Crystal record: Ga2AlAs2P (F222)

Ga2AlAs2P was built from Ga2AlSb3 (F222; itself made from GaSb by substitution) by replacing Sb by As, then replacing 33.3% of the As by P in an ordered pattern.

Structure relaxed by PBEsol in the program VASP. Relaxed separately: the machine-learned potential SevenNet-0.

Computing times, on virtual CPUs of a shared Intel Xeon server
Method | k-points | One run
PBEsol (VASP) | 14×14×14 | 3.5 min on 2 CPUs
OFR2 (VASP) | 14×14×14 | 2.3 min on 4 CPUs
SevenNet-0 | n/a | under 1 s on 1 CPU
One run is the wall time to compute the 6-atom cell from scratch, at fixed geometry with those k-points, plus any analysis of its bands, orbitals and charges, which differs between methods.

A machine-learned potential finds that this structure, once disturbed, distorts and gains at least 26 meV per atom. The formation energy's elemental references include orthorhombic P. The density of states is a broadened average over interpolated bands, and can be 20% or more from the value at the Fermi level itself.

Property | PBEsol | SevenNet-0
Formation energy (eV/atom) | −0.043 | 0.007
Volume per atom (Å³) | 17.52 | 18.41
Density of states within 0.4 eV of E_F (states/eV per atom) | 0.33 | n/a

It has no band gap in PBEsol. r2SCAN in the program VASP has no result, as its relaxation didn't settle in 14 steps.

At 0 K, SevenNet-0 finds it unstable, with imaginary vibration at the zone centre (down to 67i cm⁻¹).

data_Ga2AlAs2P
_symmetry_space_group_name_H-M 'F222'
_symmetry_Int_Tables_number 22
_cell_length_a 2.823
_cell_length_b 7.032
_cell_length_c 21.177
_cell_angle_alpha 90
_cell_angle_beta 90
_cell_angle_gamma 90
loop_
_atom_site_label
_atom_site_fract_x
_atom_site_fract_y
_atom_site_fract_z
Al1 0.25 0.25 0.25
Ga1 0.25 0.25 0.5787
P1 0 0 0
As1 0 0 0.3322